Computed properties of ZnCdNi4O8 (I-4m2)

ZnCdNi4O8 was built from CdNi2O4 (I41/amd) by replacing 50% of the Cd by Zn in an ordered pattern.

How was it computed?
VASP relaxed the cell in PBE, with PBE PAW potentials (O, Ni, Zn, Cd), a 520 eV cutoff, Gaussian smearing of 0.1 eV. That geometry also served for MS2 (VASP). A copy was also relaxed with the machine-learned potential CHGNet 0.3.0.

Computing times, on virtual CPUs of a shared server
Method | k-points | One run
PBE (VASP) | 8×8×8 | 3.5 min on 8 CPUs
MS2 (VASP) | 8×8×8 | 9.3 min on 16 CPUs
CHGNet 0.3.0 | n/a | under 1 s on 1 CPU
One run is the wall time to compute the 14-atom cell from scratch, at fixed geometry with those k-points, plus any analysis of its bands, orbitals and charges, which differs between methods.

PBE often misses the gap of magnetic compounds like this one. Bulk ZnCdNi4O8 was computed with parallel spins. At its relaxed geometry under PBE, one antiparallel start ends about 25 meV per magnetic atom higher, and no other order was tried.

Where are the atoms?
The crystal is tetragonal (I-4m2). Its primitive cell in POSCAR format:
ZnCdNi4O8
1.0
-2.94 2.94 4.3452
2.94 -2.94 4.3452
2.94 2.94 -4.3452
O Ni Zn Cd
8 4 1 1
Direct
0.1397 0.4167 0.277
0.6031 0.3935 0.7904
0.5833 0.8603 0.723
0.1372 0.8603 0.277
0.6031 0.8127 0.2096
0.1397 0.8628 0.723
0.1873 0.3969 0.7904
0.6065 0.3969 0.2096
0.3735 0.6245 0.7489
0.8756 0.6245 0.2511
0.3755 0.1244 0.7489
0.3755 0.6265 0.2511
0 0 0
0.75 0.25 0.5

What is known of its stability?
At 0 K, CHGNet 0.3.0 finds no imaginary vibration at the zone centre. Local-orbital PBE in the program SIESTA relaxes the crystal into a higher symmetry, or very nearly so.

What does the calculation predict?
Property | Method and value
Formation energy (eV/atom) | PBE gives −0.908
Spin moment per atom (μB) | PBE gives 0.29, MS2 gives 0.29
Volume per atom (Å³) | PBE gives 10.73, CHGNet 0.3.0 gives 11.00
Bulk modulus (GPa) | CHGNet 0.3.0 gives 107

It has no band gap in PBE, and the states at the Fermi level are mainly Ni d and O p.